Computed properties of Sr2HfMoN4 (C2/m)

Sr2HfMoN4 was built from Sr2HfZrN4 (C2/m; itself made from SrHfN2 by substitution) by replacing Zr by Mo.

The geometry is from PBEsol (VASP, 520 eV cutoff) under symmetry constraints. Values from the machine-learned potential SevenNet-l3i5 follow a separate relaxation.

Computing times, on virtual CPUs of a shared server
Method | k-points | One run
PBEsol (VASP) | 12×12×7 | 3.9 min on 8 CPUs
SevenNet-l3i5 | n/a | under 1 s on 1 CPU
One run is the wall time to compute the 8-atom cell from scratch, at fixed geometry with those k-points, plus any analysis of its bands, orbitals and charges, which differs between methods.

A machine-learned potential finds that this structure, once disturbed, distorts and gains at least 15 meV per atom. The density of states is a broadened average over interpolated bands, and can be 20% or more from the value at the Fermi level itself.

data_Sr2HfMoN4
_symmetry_space_group_name_H-M 'C2/m'
_symmetry_Int_Tables_number 12
_cell_length_a 11.763
_cell_length_b 3.22
_cell_length_c 5.605
_cell_angle_alpha 90
_cell_angle_beta 99.17
_cell_angle_gamma 90
loop_
_atom_site_label
_atom_site_fract_x
_atom_site_fract_y
_atom_site_fract_z
N1 0.0992 0 0.8601
N2 0.5979 0 0.3728
Sr1 0.2492 0 0.2543
Mo1 0 0 0.5
Hf1 0 0.5 0

At 0 K, SevenNet-l3i5 finds it unstable, with imaginary vibration at the zone centre (down to 165i cm⁻¹).

Method | Formation energy (eV/atom) | Volume per atom (Å³) | Bulk modulus (GPa) | Density of states at E_F (states/eV per atom)
PBEsol | −1.103 | 13.10 | n/a | 0.45
SevenNet-l3i5 | −0.962 | 13.81 | 151 | n/a

It has no band gap in PBEsol, and the states at the Fermi level are mainly Mo d and N p.